Relaxed structures: HfTaS2Se2

Sheets with different numbers of (100) layers were taken from layered HfTaS2Se2, stacked as in the bulk. Indices refer to the conventional cell of the ordered crystal (Cm). Each sheet stands free in vacuum, and its atoms and in-plane lattice relaxed.

HfTaS2Se2 (Cm), relaxed in r2SCAN+D3(BJ):
{"group": "Cm", "cell": {"a": 13.683, "b": 3.547, "c": 12.306, "beta": 117.13}, "sites": [["Hf", "2a", 0.0041, 0, 0.0114], ["Hf", "2a", 0.005, 0.5, 0.7502], ["S", "2a", 0.121, 0, 0.8969], ["S", "2a", 0.1232, 0.5, 0.1552], ["S", "2a", 0.1243, 0, 0.3926], ["S", "2a", 0.3833, 0.5, 0.1167], ["Se", "2a", 0.1319, 0.5, 0.639], ["Se", "2a", 0.3625, 0, 0.3449], ["Se", "2a", 0.3706, 0, 0.8543], ["Se", "2a", 0.3714, 0.5, 0.5926], ["Ta", "2a", 0.0011, 0, 0.4863], ["Ta", "2a", 0.0016, 0.5, 0.26]]}

HfTaS2Se2 (Cm), relaxed in rVV10:
{"group": "Cm", "cell": {"a": 13.74, "b": 3.59, "c": 12.459, "beta": 117.39}, "sites": [["Hf", "2a", 0.4939, 0, 0.2491], ["Hf", "2a", 0.4958, 0.5, 0.9881], ["S", "2a", 0.1185, 0, 0.8845], ["S", "2a", 0.374, 0.5, 0.6071], ["S", "2a", 0.3755, 0, 0.8443], ["S", "2a", 0.3773, 0.5, 0.1019], ["Se", "2a", 0.1303, 0, 0.4081], ["Se", "2a", 0.1314, 0.5, 0.1469], ["Se", "2a", 0.1403, 0.5, 0.6563], ["Se", "2a", 0.3654, 0, 0.3597], ["Ta", "2a", 0.4986, 0.5, 0.514], ["Ta", "2a", 0.4989, 0, 0.74]]}

A sheet of HfTaS2Se2 (Cm), 1 layer, relaxed in r2SCAN+D3(BJ):
12
Lattice="3.5533 0 0 0 12.3407 0 0 0 16.3533" pbc="T T F"
Se 1.777 5.103 6.546
Se 0 8.11 6.623
Se 1.777 11.361 6.625
S 0 2.172 6.817
Ta 0 6.006 8.225
Hf 1.777 9.227 8.243
Hf 0 0.107 8.273
Ta 1.777 3.199 8.251
S 1.777 1.14 9.718
S 0 4.08 9.733
S 0 10.294 9.666
Se 1.777 7.073 9.818

A sheet of HfTaS2Se2 (Cm), 1 layer, relaxed in rVV10:
12
Lattice="3.5907 0 0 0 12.4714 0 0 0 16.3533" pbc="T T F"
Se 1.795 5.16 6.515
Se 0 8.196 6.594
Se 1.795 11.478 6.593
S 0 2.193 6.799
Ta 0 6.072 8.232
Hf 1.795 9.327 8.248
Hf 0 0.109 8.274
Ta 1.795 3.234 8.252
S 1.795 1.146 9.735
S 0 10.404 9.682
S 0 4.119 9.758
Se 1.795 7.154 9.855

A sheet of HfTaS2Se2 (Cm), 2 layers, relaxed in r2SCAN+D3(BJ):
24
Lattice="3.55 0 0 0 12.324 0 0 0 22.4538" pbc="T T F"
Se 1.775 5.087 6.544
Se 0 8.092 6.626
Se 1.775 11.341 6.624
S 0 2.163 6.82
Ta 0 5.983 8.23
Hf 1.775 9.211 8.245
Hf 0 0.101 8.27
Ta 1.775 3.188 8.259
S 1.775 1.128 9.723
S 0 4.067 9.74
S 0 10.279 9.672
Se 1.775 7.057 9.809
Se 0 1.991 12.642
Se 1.775 4.991 12.744
Se 0 8.215 12.736
S 1.775 11.37 12.885
Ta 0 0.073 14.321
Ta 1.775 2.882 14.321
Hf 0 6.094 14.375
Hf 1.775 9.32 14.363
S 1.775 0.948 15.815
S 1.775 7.176 15.782
S 0 10.355 15.807
Se 0 3.933 15.931

A sheet of HfTaS2Se2 (Cm), 2 layers, relaxed in rVV10:
24
Lattice="3.5898 0 0 0 12.4621 0 0 0 22.4538" pbc="T T F"
Se 1.795 5.146 6.502
Se 0 8.184 6.59
Se 1.795 11.466 6.589
S 0 2.183 6.796
Ta 0 6.047 8.227
Hf 1.795 9.316 8.243
Hf 0 0.103 8.268
Ta 1.795 3.225 8.252
S 1.795 1.135 9.739
S 0 10.394 9.686
S 0 4.108 9.759
Se 1.795 7.139 9.836
Se 0 2.017 12.613
Se 1.795 5.051 12.727
Se 0 8.304 12.713
S 1.795 11.495 12.865
Ta 0 0.075 14.322
Ta 1.795 2.916 14.332
Hf 0 6.163 14.396
Hf 1.795 9.428 14.369
S 1.795 0.954 15.842
S 1.795 7.261 15.809
S 0 10.469 15.829
Se 0 3.978 15.977
